Relaxed structures: PbO

Sheets with different numbers of (001) layers were taken from layered PbO, stacked as in the bulk. Each sheet stands free in vacuum, and its atoms and in-plane lattice relaxed.

A sheet of PbO (P4/nmm), 4 layers, relaxed in rev-vdW-DF2 (VASP):
16
Lattice="4.0152 0 0 0 4.0152 0 0 0 30.2708" pbc="T T F"
Pb 0 2.008 6.183
O 0 0 7.385
O 2.008 2.008 7.385
Pb 2.008 0 8.586
Pb 0 2.008 11.349
O 0 0 12.548
O 2.008 2.008 12.548
Pb 2.008 0 13.747
Pb 0 2.008 16.524
O 0 0 17.723
O 2.008 2.008 17.723
Pb 2.008 0 18.922
Pb 0 2.008 21.685
O 0 0 22.886
O 2.008 2.008 22.886
Pb 2.008 0 24.088
